Orthorhombic YLuNi2In4 from first principles

This crystal was modelled from YNiIn2 (Cmcm) by replacing 50% of the Y by Lu in an ordered pattern.

Method
The geometry is from r2SCAN (our DFT code, 500 eV cutoff) under symmetry constraints. Values from the hybrid HSE06 (our DFT code) and PBEsol (our DFT code) follow a separate relaxation.

Computing times, on virtual CPUs of a shared AMD EPYC server
Method | k-points | One run
r2SCAN (our DFT code) | 9×9×5 | 2.7 min on 1 CPU
PBEsol (our DFT code) | 9×9×5 | 2 min on 1 CPU
r2SCAN+rVV10 (our DFT code) | 9×9×5 | 2 min on 1 CPU
HSE06 (our DFT code) | 7×7×4 | 96 s on 6 CPUs
One run is the wall time to compute the 8-atom cell from scratch, at fixed geometry with those k-points, plus any analysis of its bands, orbitals and charges, which differs between methods.

The properties listed below are for a state with no moment on Ni. HSE06 tends to make a metal's bands too wide and its moments too large, so a GGA is often nearer to measurement. The density of states is a broadened average over interpolated bands, and can be 20% or more from the value at the Fermi level itself.

Structure
The crystal is orthorhombic (Amm2). Its primitive cell in JSON:
{"lattice_angstrom": [[2.1379, -5.1737, 0.0], [2.1379, 5.1737, 0.0], [0.0, 0.0, 7.3104]], "species": ["Ni", "Ni", "Lu", "Y", "In", "In", "In", "In"], "fractional": [[0.2127, 0.7873, 0.25], [0.7857, 0.2143, 0.75], [0.9324, 0.0676, 0.25], [0.0675, 0.9325, 0.75], [0.644, 0.356, 0.0508], [0.3568, 0.6432, 0.9522], [0.3568, 0.6432, 0.5478], [0.644, 0.356, 0.4492]]}

Properties
Formation energy (eV/atom): r2SCAN gives −0.511, HSE06 gives −0.534, PBEsol gives −0.475
Volume per atom (Å³): r2SCAN gives 20.21, HSE06 gives 20.34, PBEsol gives 19.73
Bulk modulus (GPa): r2SCAN gives 92, HSE06 gives 88, PBEsol gives 94
Density of states within 0.4 eV of E_F (states/eV per atom): r2SCAN gives 0.41, HSE06 gives 0.33, PBEsol gives 0.45
Shear modulus (GPa): r2SCAN gives 46, PBEsol gives 45

It has no band gap in r2SCAN. It has none in HSE06 either. Local-orbital BLYP in the program SIESTA disagrees on the formation energy, giving −0.308 eV/atom.

Stability
At 0 K, PBEsol finds no imaginary vibration at the zone centre.